Monoclinic SnPb2CdZnSe5 from first principles

This crystal was built from Pb3CdZnTe5 (Cm; itself made from PbTe by substitution) by replacing Te by Se, then replacing 33.3% of the Pb by Sn in an ordered pattern.

VASP relaxed the cell in PBE, with PBE PAW potentials (Zn, Se, Cd, Sn_d, Pb_d), a 450 eV cutoff, Gaussian smearing of 0.02 eV. That geometry also served for the hybrid HSE06@PBE (GPAW). A copy was also relaxed with the machine-learned potential PET-OMat-S.

Computing times, on virtual CPUs of a shared server
Method | k-points | One run
PBE (VASP) | 6×6×6 | not given
LAK (VASP) | 6×6×6 | not given
HSE06@PBE (GPAW) | 4×4×4 | 25 min on 8 CPUs
PET-OMat-S | n/a | under 1 s on 1 CPU
One run is the wall time to compute the 10-atom cell from scratch, at fixed geometry with those k-points, plus any analysis of its bands, orbitals and charges, which differs between methods.

A machine-learned potential finds that this structure, once disturbed, distorts and gains at least 17 meV per atom. The HSE06@PBE k-mesh misses a band edge, which was reached by a step of 0.38 eV along the PBE bands. Spin-orbit coupling is left out of the properties listed below, though the crystal holds Pb.

The crystal is monoclinic (Cm). Its primitive cell in extended XYZ format, in Å:
10
Lattice="-4.1032 0 0 2.0516 -3.0462 6.2597 2.0516 7.4644 6.2861" pbc="T T T"
Zn 0 -1.242 5.318
Cd 0 2.787 10.309
Se -2.052 -2.877 6.076
Se 2.052 3.952 8.673
Se 0 4.028 4.719
Se 0 0.332 7.274
Se -2.052 -0.2 3.811
Sn 0 5.852 7.64
Pb 2.052 2.296 6.285
Pb 0 1.907 2.613

Band gap (eV): PBE gives 0.39, HSE06@PBE gives 0.84
Formation energy (eV/atom): PBE gives −0.471, PET-OMat-S gives −0.477
Volume per atom (Å³): PBE gives 27.03, PET-OMat-S gives 27.03
Harmonic-mean electron mass (m_e): PBE gives 0.185

In PBE the gap is indirect; the valence edge is mainly Se p.

At 0 K, PET-OMat-S finds it unstable, with imaginary vibration at the zone centre (down to 56i cm⁻¹).